Relaxed structures: WB2

In WB2, one B atom in 32 (site 3 of 3) was replaced by F, S or Se. All runs used one cell of 48 atoms, in which the atoms and the lattice relaxed.

F substituting for B (site 3 of 3) in WB2 (P63/mmc), 1 in 32, relaxed in r2SCAN:
{"group": "P3m1", "cell": {"a": 6.054, "c": 13.991}, "sites": [["B", "1a", 0, 0, 0.2519], ["B", "1a", 0, 0, 0.4777], ["B", "1b", "1/3", "2/3", 0.2556], ["B", "1b", "1/3", "2/3", 0.7461], ["B", "1c", "2/3", "1/3", 0.5223], ["B", "1c", "2/3", "1/3", 0.7471], ["B", "1c", "2/3", "1/3", 0.9735], ["B", "3d", 0.1666, 0.3331, 0.7484], ["B", "3d", 0.1666, 0.3332, 0.523], ["B", "3d", 0.1791, 0.3583, 0.9699], ["B", "3d", 0.3316, 0.1658, 0.2475], ["B", "3d", 0.3323, 0.1661, 0.7497], ["B", "3d", 0.5002, 0.0005, 0.4765], ["B", "3d", 0.501, 0.0021, 0.2523], ["B", "3d", 0.5012, 0.0023, 0.0202], ["F", "1a", 0, 0, 0.0754], ["W", "1a", 0, 0, 0.6356], ["W", "1a", 0, 0, 0.8616], ["W", "1c", "2/3", "1/3", 0.1349], ["W", "1c", "2/3", "1/3", 0.3643], ["W", "3d", 0.0024, 0.5012, 0.8615], ["W", "3d", 0.1658, 0.3315, 0.3644], ["W", "3d", 0.1832, 0.3664, 0.1364], ["W", "3d", 0.5006, 0.0012, 0.6349]]}

F substituting for B (site 3 of 3) in WB2 (P63/mmc), 1 in 32, relaxed in PBEsol:
{"group": "P3m1", "cell": {"a": 6.035, "c": 13.957}, "sites": [["B", "1a", 0, 0, 0.2506], ["B", "1a", 0, 0, 0.4774], ["B", "1b", "1/3", "2/3", 0.2553], ["B", "1b", "1/3", "2/3", 0.7463], ["B", "1c", "2/3", "1/3", 0.5225], ["B", "1c", "2/3", "1/3", 0.7471], ["B", "1c", "2/3", "1/3", 0.9735], ["B", "3d", 0.1666, 0.3331, 0.7486], ["B", "3d", 0.1666, 0.3332, 0.5231], ["B", "3d", 0.1795, 0.3589, 0.9704], ["B", "3d", 0.332, 0.166, 0.2477], ["B", "3d", 0.3323, 0.1661, 0.7498], ["B", "3d", 0.5002, 0.0004, 0.4763], ["B", "3d", 0.501, 0.0019, 0.2521], ["B", "3d", 0.5013, 0.0025, 0.0206], ["F", "1a", 0, 0, 0.0725], ["W", "1a", 0, 0, 0.6356], ["W", "1a", 0, 0, 0.862], ["W", "1c", "2/3", "1/3", 0.135], ["W", "1c", "2/3", "1/3", 0.3644], ["W", "3d", 0.0019, 0.5009, 0.8616], ["W", "3d", 0.1657, 0.3314, 0.3642], ["W", "3d", 0.1823, 0.3647, 0.1365], ["W", "3d", 0.5005, 0.0011, 0.635]]}

F substituting for B (site 3 of 3) in WB2 (P63/mmc), 1 in 32, relaxed in HSE06:
{"group": "P3m1", "cell": {"a": 6.04, "c": 13.942}, "sites": [["B", "1a", 0, 0, 0.2517], ["B", "1a", 0, 0, 0.4775], ["B", "1b", "1/3", "2/3", 0.2557], ["B", "1b", "1/3", "2/3", 0.746], ["B", "1c", "2/3", "1/3", 0.5226], ["B", "1c", "2/3", "1/3", 0.7471], ["B", "1c", "2/3", "1/3", 0.973], ["B", "3d", 0.1666, 0.3331, 0.5233], ["B", "3d", 0.1666, 0.3331, 0.7482], ["B", "3d", 0.1785, 0.3569, 0.9697], ["B", "3d", 0.3319, 0.1659, 0.2477], ["B", "3d", 0.3323, 0.1662, 0.7498], ["B", "3d", 0.5003, 0.0005, 0.4763], ["B", "3d", 0.501, 0.002, 0.2523], ["B", "3d", 0.5012, 0.0025, 0.0204], ["F", "1a", 0, 0, 0.0756], ["W", "1a", 0, 0, 0.6356], ["W", "1a", 0, 0, 0.8614], ["W", "1c", "2/3", "1/3", 0.1353], ["W", "1c", "2/3", "1/3", 0.3642], ["W", "3d", 0.003, 0.5015, 0.8615], ["W", "3d", 0.1658, 0.3317, 0.3642], ["W", "3d", 0.1831, 0.3662, 0.1364], ["W", "3d", 0.5006, 0.0013, 0.635]]}

S substituting for B (site 3 of 3) in WB2 (P63/mmc), 1 in 32, relaxed in r2SCAN:
{"group": "P3m1", "cell": {"a": 6.052, "c": 14.017}, "sites": [["B", "1a", 0, 0, 0.2497], ["B", "1a", 0, 0, 0.4782], ["B", "1b", "1/3", "2/3", 0.2582], ["B", "1b", "1/3", "2/3", 0.7475], ["B", "1c", "2/3", "1/3", 0.5233], ["B", "1c", "2/3", "1/3", 0.7478], ["B", "1c", "2/3", "1/3", 0.976], ["B", "3d", 0.1668, 0.3336, 0.7486], ["B", "3d", 0.1668, 0.3336, 0.5235], ["B", "3d", 0.1818, 0.3636, 0.9726], ["B", "3d", 0.3332, 0.1666, 0.2511], ["B", "3d", 0.3332, 0.1666, 0.7481], ["B", "3d", 0.5003, 0.0005, 0.4772], ["B", "3d", 0.5003, 0.0006, 0.2525], ["B", "3d", 0.5013, 0.0026, 0.0224], ["S", "1a", 0, 0, 0.0298], ["W", "1a", 0, 0, 0.6357], ["W", "1a", 0, 0, 0.8624], ["W", "1c", "2/3", "1/3", 0.1368], ["W", "1c", "2/3", "1/3", 0.3656], ["W", "3d", 0.1653, 0.3305, 0.3655], ["W", "3d", 0.1771, 0.3543, 0.1365], ["W", "3d", 0.5, 0.0001, 0.6352], ["W", "3d", 0.5004, 0.0008, 0.863]]}

S substituting for B (site 3 of 3) in WB2 (P63/mmc), 1 in 32, relaxed in PBEsol:
{"group": "P3m1", "cell": {"a": 6.029, "c": 13.995}, "sites": [["B", "1a", 0, 0, 0.2499], ["B", "1a", 0, 0, 0.4779], ["B", "1b", "1/3", "2/3", 0.2575], ["B", "1b", "1/3", "2/3", 0.7478], ["B", "1c", "2/3", "1/3", 0.5234], ["B", "1c", "2/3", "1/3", 0.7478], ["B", "1c", "2/3", "1/3", 0.976], ["B", "3d", 0.1668, 0.3335, 0.7487], ["B", "3d", 0.1668, 0.3336, 0.5236], ["B", "3d", 0.1812, 0.3623, 0.9726], ["B", "3d", 0.3333, 0.1666, 0.748], ["B", "3d", 0.3334, 0.1667, 0.2513], ["B", "3d", 0.5002, 0.0005, 0.4771], ["B", "3d", 0.5003, 0.0005, 0.2524], ["B", "3d", 0.5014, 0.0029, 0.0226], ["S", "1a", 0, 0, 0.0292], ["W", "1a", 0, 0, 0.6355], ["W", "1a", 0, 0, 0.8627], ["W", "1c", "2/3", "1/3", 0.1367], ["W", "1c", "2/3", "1/3", 0.3656], ["W", "3d", 0.0001, 0.5, 0.6352], ["W", "3d", 0.1654, 0.3309, 0.3655], ["W", "3d", 0.1758, 0.3517, 0.1367], ["W", "3d", 0.5005, 0.001, 0.863]]}

S substituting for B (site 3 of 3) in WB2 (P63/mmc), 1 in 32, relaxed in HSE06:
{"group": "P3m1", "cell": {"a": 6.039, "c": 13.961}, "sites": [["B", "1a", 0, 0, 0.2494], ["B", "1a", 0, 0, 0.478], ["B", "1b", "1/3", "2/3", 0.2586], ["B", "1b", "1/3", "2/3", 0.7474], ["B", "1c", "2/3", "1/3", 0.5236], ["B", "1c", "2/3", "1/3", 0.7476], ["B", "1c", "2/3", "1/3", 0.9754], ["B", "3d", 0.1667, 0.3335, 0.7487], ["B", "3d", 0.1668, 0.3336, 0.5239], ["B", "3d", 0.1819, 0.3639, 0.9721], ["B", "3d", 0.3332, 0.1666, 0.7481], ["B", "3d", 0.3334, 0.1667, 0.2512], ["B", "3d", 0.5002, 0.0005, 0.2525], ["B", "3d", 0.5003, 0.0006, 0.477], ["B", "3d", 0.5014, 0.0027, 0.0227], ["S", "1a", 0, 0, 0.0305], ["W", "1a", 0, 0, 0.6358], ["W", "1a", 0, 0, 0.8627], ["W", "1c", "2/3", "1/3", 0.137], ["W", "1c", "2/3", "1/3", 0.3656], ["W", "3d", 0.0001, 0.5, 0.6355], ["W", "3d", 0.1652, 0.3303, 0.3653], ["W", "3d", 0.1775, 0.3549, 0.1364], ["W", "3d", 0.5003, 0.0005, 0.8628]]}

Se substituting for B (site 3 of 3) in WB2 (P63/mmc), 1 in 32, relaxed in r2SCAN:
{"group": "P3m1", "cell": {"a": 6.074, "c": 14.048}, "sites": [["B", "1a", 0, 0, 0.2499], ["B", "1a", 0, 0, 0.478], ["B", "1b", "1/3", "2/3", 0.2612], ["B", "1b", "1/3", "2/3", 0.7463], ["B", "1c", "2/3", "1/3", 0.5232], ["B", "1c", "2/3", "1/3", 0.7475], ["B", "1c", "2/3", "1/3", 0.976], ["B", "3d", 0.1668, 0.3335, 0.5236], ["B", "3d", 0.1672, 0.3344, 0.7473], ["B", "3d", 0.1879, 0.3759, 0.9724], ["B", "3d", 0.333, 0.1665, 0.2512], ["B", "3d", 0.3335, 0.1668, 0.7472], ["B", "3d", 0.5003, 0.0006, 0.4773], ["B", "3d", 0.5007, 0.0013, 0.2542], ["B", "3d", 0.5014, 0.0029, 0.0228], ["Se", "1a", 0, 0, 0.0287], ["W", "1a", 0, 0, 0.6349], ["W", "1a", 0, 0, 0.8555], ["W", "1c", "2/3", "1/3", 0.1377], ["W", "1c", "2/3", "1/3", 0.3659], ["W", "3d", 0.1649, 0.3297, 0.3658], ["W", "3d", 0.1813, 0.3627, 0.1388], ["W", "3d", 0.5, 0, 0.8626], ["W", "3d", 0.5007, 0.0013, 0.6351]]}

Se substituting for B (site 3 of 3) in WB2 (P63/mmc), 1 in 32, relaxed in PBEsol:
{"group": "P3m1", "cell": {"a": 6.053, "c": 14.023}, "sites": [["B", "1a", 0, 0, 0.2498], ["B", "1a", 0, 0, 0.4779], ["B", "1b", "1/3", "2/3", 0.2607], ["B", "1b", "1/3", "2/3", 0.7466], ["B", "1c", "2/3", "1/3", 0.5233], ["B", "1c", "2/3", "1/3", 0.7475], ["B", "1c", "2/3", "1/3", 0.9759], ["B", "3d", 0.1668, 0.3335, 0.5237], ["B", "3d", 0.1672, 0.3344, 0.7474], ["B", "3d", 0.1878, 0.3755, 0.9723], ["B", "3d", 0.3332, 0.1666, 0.2513], ["B", "3d", 0.3336, 0.1668, 0.7471], ["B", "3d", 0.5002, 0.0005, 0.4771], ["B", "3d", 0.5007, 0.0013, 0.2541], ["B", "3d", 0.5017, 0.0033, 0.023], ["Se", "1a", 0, 0, 0.0285], ["W", "1a", 0, 0, 0.6349], ["W", "1a", 0, 0, 0.856], ["W", "1c", "2/3", "1/3", 0.1375], ["W", "1c", "2/3", "1/3", 0.3659], ["W", "3d", 0.165, 0.33, 0.3658], ["W", "3d", 0.1805, 0.3609, 0.139], ["W", "3d", 0.5002, 0.0004, 0.8625], ["W", "3d", 0.5005, 0.001, 0.6351]]}

Se substituting for B (site 3 of 3) in WB2 (P63/mmc), 1 in 32, relaxed in HSE06:
{"group": "P3m1", "cell": {"a": 6.06, "c": 13.994}, "sites": [["B", "1a", 0, 0, 0.2497], ["B", "1a", 0, 0, 0.4779], ["B", "1b", "1/3", "2/3", 0.2615], ["B", "1b", "1/3", "2/3", 0.7462], ["B", "1c", "2/3", "1/3", 0.5236], ["B", "1c", "2/3", "1/3", 0.7475], ["B", "1c", "2/3", "1/3", 0.9753], ["B", "3d", 0.1668, 0.3335, 0.5239], ["B", "3d", 0.1671, 0.3342, 0.7473], ["B", "3d", 0.1879, 0.3758, 0.972], ["B", "3d", 0.3332, 0.1666, 0.2513], ["B", "3d", 0.3334, 0.1667, 0.7473], ["B", "3d", 0.5003, 0.0006, 0.4771], ["B", "3d", 0.5006, 0.0013, 0.2542], ["B", "3d", 0.5015, 0.003, 0.0232], ["Se", "1a", 0, 0, 0.0291], ["W", "1a", 0, 0, 0.6349], ["W", "1a", 0, 0, 0.8559], ["W", "1c", "2/3", "1/3", 0.1379], ["W", "1c", "2/3", "1/3", 0.3658], ["W", "3d", 0.0002, 0.5001, 0.8625], ["W", "3d", 0.1648, 0.3297, 0.3656], ["W", "3d", 0.1815, 0.3631, 0.1385], ["W", "3d", 0.5006, 0.0013, 0.6353]]}
